Computed properties of RePdAgIn (F-43m)

RePdAgIn was derived from MnPdAgIn (F-43m) by replacing Mn by Re.

Method
Our DFT code relaxed the cell in PBEsol, with our DFT code's soft PAW datasets, plane waves to 420 eV, Gaussian smearing of 0.1 eV. A copy was also relaxed with the machine-learned potential MACE-MPA-0, r2SCAN (our DFT code) and PBE (GPAW).

Computing times, on virtual CPUs of a shared Intel Xeon (Granite Rapids) server
Method | k-points | One run
PBEsol (our DFT code) | 10×10×10 | 75 s on 1 CPU
PBE (GPAW) | 10×10×10 | not given
r2SCAN (our DFT code) | 10×10×10 | 1.7 min on 1 CPU
MACE-MPA-0 | n/a | under 1 s on 1 CPU
One run is the wall time to compute the 4-atom cell from scratch, at fixed geometry with those k-points, plus any analysis of its bands, orbitals and charges, which differs between methods.

A machine-learned potential finds that this structure, once disturbed, distorts and gains at least 41 meV per atom. The density of states is a broadened average over interpolated bands, and can be 20% or more from the value at the Fermi level itself. The Fermi velocity is from interpolated bands, which at times puts it 10 to 20% too low. Bulk RePdAgIn was computed with parallel spins. At its relaxed geometry under PBEsol, the lower of two antiparallel starts ends about 75 meV per magnetic atom higher, and no other order was tried.

Structure
The crystal is cubic, F-43m (No. 216), with a = 6.420 Å. Its sites are Re 4b (0, 0, 1/2); Pd 4c (1/4, 1/4, 1/4); Ag 4d (1/4, 1/4, 3/4); In 4a (0, 0, 0).

Stability
At 0 K, PBEsol finds it unstable against strain, though PBEsol in the program Quantum ESPRESSO finds no imaginary vibration at the zone centre. In PBEsol it is unstable against its elements.

Properties
Property | PBEsol | MACE-MPA-0 | r2SCAN | PBE
Formation energy (eV/atom) | 0.519 | 0.518 | 0.472 | 0.520
Spin moment per atom (μB) | 0.53 | n/a | 0.65 | 0.59
Volume per atom (Å³) | 16.54 | 17.14 | 17.01 | 17.31
Density of states at E_F (states/eV per atom) | 0.63 | n/a | 0.34 | 0.49
Highest phonon at Γ (cm⁻¹) | 164 | 164 | n/a | n/a
Mean Fermi velocity (10⁵ m/s) | 4.0 | n/a | 6.7 | 5.0

It has no band gap in PBEsol, and the states at the Fermi level are mainly Re d.